Crystal record: Ba2Ca4SeS5 (C2/m)

This crystal was derived from BaSr2S3 (Immm) by replacing Sr by Ca, then replacing 16.7% of the S by Se in an ordered pattern.

How was it computed?
The geometry is from r2SCAN (our DFT code, 500 eV cutoff) under symmetry constraints. Single-point runs followed with G0W0@r2SCAN (VASP). Values from PBEsol (our DFT code) follow a separate relaxation.

Computing times, on virtual CPUs of a shared AMD EPYC server
Method | k-points | One run
r2SCAN (our DFT code) | 5×5×4 | 98 s on 1 CPU
PBEsol (our DFT code) | 5×5×4 | 1.7 min on 1 CPU
HSE06 (our DFT code) | 3×3×2 | 67 s on 1 CPU
G0W0@r2SCAN (VASP) | 2×2×2 | not given
evGW@r2SCAN (VASP) | 2×2×2 | not given
One run is the wall time to compute the 12-atom cell from scratch, at fixed geometry with those k-points, plus any analysis of its bands, orbitals and charges, which differs between methods.

The G0W0@r2SCAN gap is rough, as its basis and k-mesh aren't fully converged.

What does the calculation predict?
Property | r2SCAN | G0W0@r2SCAN | PBEsol
Band gap (eV) | 2.59 | 3.93 | 1.99
Volume per atom (Å³) | 27.16 | n/a | 26.18
Mean static permittivity | 16.6 | n/a | 17.7
Harmonic-mean hole mass (m_e) | 0.54 | n/a | n/a
Long-wavelength refractive index | 2.15 | n/a | 2.29

In r2SCAN the gap is indirect; the valence edge is mainly S p and Se p; the conduction edge is mainly Ca d and Ba d. evGW@r2SCAN tends to overestimate gaps. The self-consistent evGW@r2SCAN in the program VASP gives a band gap of 4.34 eV.

What is known of its stability?
At 0 K, r2SCAN finds no imaginary vibration at the zone centre.

Where are the atoms?
data_Ba2Ca4SeS5
_symmetry_space_group_name_H-M 'C2/m'
_symmetry_Int_Tables_number 12
_cell_length_a 7.405
_cell_length_b 12.742
_cell_length_c 7.403
_cell_angle_alpha 90
_cell_angle_beta 111.07
_cell_angle_gamma 90
loop_
_atom_site_label
_atom_site_fract_x
_atom_site_fract_y
_atom_site_fract_z
Se1 0 0.5 0
S1 0 0 0.5
S2 0 0.1826 0
S3 0 0.3176 0.5
Ca1 0.2532 0.3302 0.2513
Ba1 0.2456 0 0.2542